Computed properties of BaAg2GaSe4 (I-42m)

BaAg2GaSe4 was modelled from BaAg2InSe4 (I-42m) by replacing In by Ga.

How was it computed?
Structure relaxed by r2SCAN in our DFT code. Relaxed separately: the hybrid HSE06 (our DFT code), PBEsol (our DFT code) and the machine-learned potential PET-OMAD-S.

Computing times, on virtual CPUs of a shared AMD EPYC server
Method | k-points | One run
r2SCAN (our DFT code) | 7×7×7 | 76 s on 1 CPU
r2SCAN (VASP) | 7×7×7 | not given
PBEsol (our DFT code) | 7×7×7 | 60 s on 1 CPU
r2SCAN+SOC (our DFT code) | 7×7×7 | 2 min on 2 CPUs
MS0 (VASP) | 7×7×7 | not given
HSE06 (our DFT code) | 6×6×6 | 62 s on 8 CPUs
PET-OMAD-S | n/a | under 1 s on 1 CPU
One run is the wall time to compute the 8-atom cell from scratch, at fixed geometry with those k-points, plus any analysis of its bands, orbitals and charges, which differs between methods.

HSE06 tends to make a metal's bands too wide and its moments too large, so a GGA is often nearer to measurement. The density of states is a broadened average over interpolated bands, and can be 20% or more from the value at the Fermi level itself.

Where are the atoms?
data_BaAg2GaSe4
_symmetry_space_group_name_H-M 'I-42m'
_symmetry_Int_Tables_number 121
_cell_length_a 7.144
_cell_length_b 7.144
_cell_length_c 8.175
_cell_angle_alpha 90
_cell_angle_beta 90
_cell_angle_gamma 90
loop_
_atom_site_label
_atom_site_fract_x
_atom_site_fract_y
_atom_site_fract_z
Se1 0.1968 0.1968 0.3331
Ag1 0 0.5 0.25
Ga1 0 0 0.5
Ba1 0 0 0

What does the calculation predict?
Property | r2SCAN | HSE06 | PBEsol | PET-OMAD-S
Formation energy (eV/atom) | −0.913 | −0.875 | −0.753 | −0.736
Volume per atom (Å³) | 26.08 | 26.25 | 25.01 | 25.14
Density of states at E_F (states/eV per atom) | 0.38 | 0.33 | 0.36 | n/a
Highest phonon at Γ (cm⁻¹) | n/a | 241 | 240 | 235

It has no band gap in r2SCAN, and the states at the Fermi level are mainly Se p and Ag d. It has none in HSE06 either.

What is known of its stability?
At 0 K, PBEsol finds a vibration that is very soft or unstable, though HSE06 finds no imaginary vibration at the zone centre.